Computed properties of CsKCd2Cl4Br2 (I4/mmm)

This crystal was built from CsCdCl2Br (P4/mmm) by replacing 50% of the Cs by K in an ordered pattern.

We optimised the atoms and lattice with plane-wave r2SCAN in our DFT code, keeping the symmetry. For comparison we relaxed it with the hybrid HSE06 (VASP) and PBEsol (our DFT code).

Computing times, on virtual CPUs of a shared AMD EPYC server
Method | k-points | One run
r2SCAN (our DFT code) | 4×4×4 | 48 s on 1 CPU
PBEsol (our DFT code) | 4×4×4 | 25 s on 1 CPU
r2SCAN+D4 (VASP) | 4×4×4 | not given
HSE06 (VASP) | 2×2×2 | not given
B3LYP (VASP) | 2×2×2 | not given
One run is the wall time to compute the 10-atom cell from scratch, at fixed geometry with those k-points, plus any analysis of its bands, orbitals and charges, which differs between methods. Semilocal runs correct the energies, forces and stresses of HSE06 (VASP) and B3LYP (VASP) for a coarse k-mesh, and a single run's time leaves them out.

A machine-learned potential finds that this structure, once disturbed, distorts and gains at least 12 meV per atom. The formation energy's elemental references include the Br2 molecule. The HSE06 k-mesh is coarse, which can put its gap about 0.05 eV off.

The crystal is tetragonal (I4/mmm). Its primitive cell in POSCAR format:
CsKCd2Cl4Br2
1.0
-5.2324 5.2324 0
-5.2324 -5.2324 0
5.2324 0 5.5136
Cl Br Cd K Cs
4 2 2 1 1
Direct
0.5 0 0.5
0 0.5 0.5
0 0 0.5
0.5 0.5 0.5
0 0.5 0
0.5 0 0
0.25 0.75 0.5
0.75 0.25 0.5
0 0 0
0.5 0.5 0

Cd has 2 Br at 2.76 and 4 Cl at 2.62 Å.

Property | r2SCAN | HSE06 | PBEsol
Band gap (eV) | 2.06 | 2.61 | 1.28
Formation energy (eV/atom) | −1.675 | −1.500 | −1.445
Volume per atom (Å³) | 30.19 | 30.67 | 29.32
Bulk modulus (GPa) | n/a | 31 | 33
Harmonic-mean electron mass (m_e) | 0.246 | 0.240 | 0.211
Harmonic-mean hole mass (m_e) | 0.56 | 0.55 | 0.50

In r2SCAN the gap is direct in this ordered cell; the valence edge is mainly Br p and Cl p; the conduction edge is mainly Cd s. GAM in the program VASP disagrees on the harmonic-mean hole mass, giving 1.57 m_e. r2SCAN+D4 in our DFT code has no result, as its dispersion term jumps near this geometry.

At 0 K, r2SCAN finds it unstable, with imaginary vibration at the zone centre (down to 53i cm⁻¹).